Relaxed structures: ZrSbSe

Films of ZrSbSe with (100) faces were cut to different thicknesses. Each has the bulk's composition, and bare surfaces. Indices refer to the conventional cell of the ordered crystal (Immm). The in-plane lattice was held at the bulk's, and all atoms relaxed.

ZrSbSe (Immm), relaxed in PBEsol:
{"group": "Immm", "cell": {"a": 3.752, "b": 5.609, "c": 12.891}, "sites": [["Sb", "4h", 0, 0.2573, 0.5], ["Se", "4i", 0, 0, 0.2072], ["Zr", "4j", 0, 0.5, 0.1406]]}

The (100) surface of ZrSbSe (Immm), 3.8 Å film, relaxed in PBEsol:
12
Lattice="12.892 0 0 0 5.6087 0 0 0 14.8785" pbc="T T F"
Se 3.104 0.023 5.968
Se 9.788 0.023 5.968
Sb 0 1.425 6.554
Zr 2.464 2.86 6.557
Zr 10.428 2.86 6.557
Sb 0 4.277 7.023
Sb 6.446 4.134 7.855
Sb 6.446 1.378 8.325
Zr 3.982 5.551 8.322
Zr 8.91 5.551 8.322
Se 3.342 2.779 8.911
Se 9.55 2.779 8.911

The (100) surface of ZrSbSe (Immm), 3.8 Å film, relaxed in r2SCAN:
12
Lattice="13.1206 0 0 0 5.6502 0 0 0 14.8785" pbc="T T F"
Se 3.264 0.02 5.995
Se 9.857 0.02 5.995
Sb 0 1.528 6.205
Zr 2.452 2.958 6.508
Zr 10.668 2.958 6.508
Sb 0 4.41 6.963
Sb 6.56 4.064 7.916
Zr 4.108 5.515 8.37
Zr 9.013 5.515 8.37
Sb 6.56 1.295 8.674
Se 3.297 2.803 8.884
Se 9.824 2.803 8.884

The (100) surface of ZrSbSe (Immm), 5.6 Å film, relaxed in PBEsol:
18
Lattice="12.892 0 0 0 5.6087 0 0 0 16.7547" pbc="T T F"
Se 2.426 0.034 6.161
Se 10.466 0.034 6.161
Sb 6.446 4.295 6.643
Zr 1.761 2.644 6.671
Zr 11.131 2.644 6.671
Sb 6.446 1.447 7.287
Sb 0 4.247 8.261
Se 3.621 2.803 8.377
Se 9.271 2.803 8.377
Zr 4.03 5.607 8.377
Zr 8.862 5.607 8.377
Sb 0 1.359 8.494
Sb 6.446 4.159 9.467
Sb 6.446 1.311 10.111
Zr 1.761 2.962 10.084
Zr 11.131 2.962 10.084
Se 2.426 5.572 10.594
Se 10.466 5.572 10.594

The (100) surface of ZrSbSe (Immm), 5.6 Å film, relaxed in r2SCAN:
18
Lattice="13.1206 0 0 0 5.6502 0 0 0 16.7547" pbc="T T F"
Se 2.525 0.062 6.136
Se 10.595 0.062 6.136
Sb 6.56 4.326 6.643
Zr 1.764 2.612 6.658
Zr 11.356 2.612 6.658
Sb 6.56 1.456 7.278
Sb 0 4.278 8.232
Se 3.637 2.824 8.377
Se 9.484 2.824 8.377
Zr 4.163 5.649 8.377
Zr 8.957 5.649 8.377
Sb 0 1.369 8.523
Sb 6.56 4.191 9.477
Sb 6.56 1.322 10.112
Zr 1.764 3.036 10.097
Zr 11.356 3.036 10.097
Se 2.525 5.586 10.619
Se 10.595 5.586 10.619

The (100) surface of ZrSbSe (Immm), 7.5 Å film, relaxed in PBEsol:
24
Lattice="12.892 0 0 0 5.6087 0 0 0 18.6309" pbc="T T F"
Sb 6.446 4.432 6.148
Se 2.371 0.042 6.359
Se 10.521 0.042 6.359
Sb 6.446 1.646 6.618
Zr 1.828 2.61 6.974
Zr 11.064 2.61 6.974
Zr 4.506 0.081 8.1
Zr 8.387 0.081 8.1
Se 3.768 2.869 8.507
Se 9.125 2.869 8.507
Sb 0 4.098 8.647
Sb 0 1.237 8.67
Sb 6.446 1.564 9.961
Sb 6.446 4.311 9.984
Se 2.679 5.541 10.124
Se 10.214 5.541 10.124
Zr 1.94 2.72 10.531
Zr 10.952 2.72 10.531
Zr 4.618 0.191 11.657
Zr 8.274 0.191 11.657
Sb 0 1.155 12.013
Se 4.075 2.759 12.272
Se 8.817 2.759 12.272
Sb 0 3.977 12.483

The (100) surface of ZrSbSe (Immm), 7.5 Å film, relaxed in r2SCAN:
24
Lattice="13.1206 0 0 0 5.6502 0 0 0 18.6309" pbc="T T F"
Sb 6.56 4.473 6.111
Se 2.497 0.078 6.273
Se 10.623 0.078 6.273
Sb 6.56 1.655 6.626
Zr 1.873 2.595 6.939
Zr 11.248 2.595 6.939
Zr 4.616 0.085 8.086
Zr 8.504 0.085 8.086
Se 3.799 2.881 8.492
Se 9.321 2.881 8.492
Sb 0 1.224 8.602
Sb 0 4.108 8.584
Sb 6.56 1.598 10.029
Sb 6.56 4.364 10.046
Se 2.761 5.591 10.139
Se 10.36 5.591 10.139
Zr 1.944 2.737 10.545
Zr 11.177 2.737 10.545
Zr 4.687 0.227 11.691
Zr 8.433 0.227 11.691
Sb 0 1.167 12.005
Se 4.063 2.744 12.358
Se 9.058 2.744 12.358
Sb 0 3.999 12.52

The (100) surface of ZrSbSe (Immm), 9.4 Å film, relaxed in PBEsol:
30
Lattice="12.892 0 0 0 5.6087 0 0 0 20.5072" pbc="T T F"
Se 2.579 5.608 6.306
Se 10.313 5.608 6.306
Sb 6.446 1.391 6.527
Sb 6.446 4.218 6.524
Zr 1.995 2.8 6.819
Zr 10.897 2.8 6.819
Zr 4.5 5.608 8.249
Zr 8.392 5.608 8.249
Sb 0 1.363 8.267
Sb 0 4.239 8.264
Se 3.791 2.803 8.553
Se 9.101 2.803 8.553
Sb 6.446 1.416 10.254
Zr 1.682 2.802 10.254
Zr 11.21 2.802 10.254
Sb 6.446 4.189 10.254
Se 2.625 5.607 10.254
Se 10.267 5.607 10.254
Se 3.791 2.802 11.955
Se 9.101 2.802 11.955
Sb 0 1.366 12.243
Sb 0 4.241 12.24
Zr 4.5 5.606 12.258
Zr 8.392 5.606 12.258
Zr 1.995 2.805 13.688
Zr 10.897 2.805 13.688
Sb 6.446 1.387 13.983
Sb 6.446 4.214 13.98
Se 2.579 5.605 14.202
Se 10.313 5.605 14.202

The (100) surface of ZrSbSe (Immm), 9.4 Å film, relaxed in r2SCAN:
30
Lattice="13.1206 0 0 0 5.6502 0 0 0 20.5072" pbc="T T F"
Se 2.655 0.007 6.228
Se 10.466 0.007 6.228
Sb 6.56 1.4 6.505
Sb 6.56 4.264 6.495
Zr 2.01 2.803 6.771
Zr 11.111 2.803 6.771
Zr 4.581 0.004 8.215
Zr 8.54 0.004 8.215
Sb 0 1.368 8.232
Sb 0 4.26 8.219
Se 3.804 2.825 8.51
Se 9.316 2.825 8.51
Sb 6.56 1.425 10.253
Zr 1.693 2.823 10.254
Zr 11.428 2.823 10.254
Sb 6.56 4.221 10.254
Se 2.696 5.648 10.254
Se 10.424 5.648 10.254
Se 3.804 2.821 11.997
Se 9.316 2.821 11.997
Sb 0 1.387 12.288
Sb 0 4.278 12.275
Zr 4.581 5.642 12.292
Zr 8.54 5.642 12.292
Zr 2.01 2.843 13.736
Zr 11.111 2.843 13.736
Sb 6.56 1.383 14.013
Sb 6.56 4.246 14.002
Se 2.655 5.639 14.279
Se 10.466 5.639 14.279
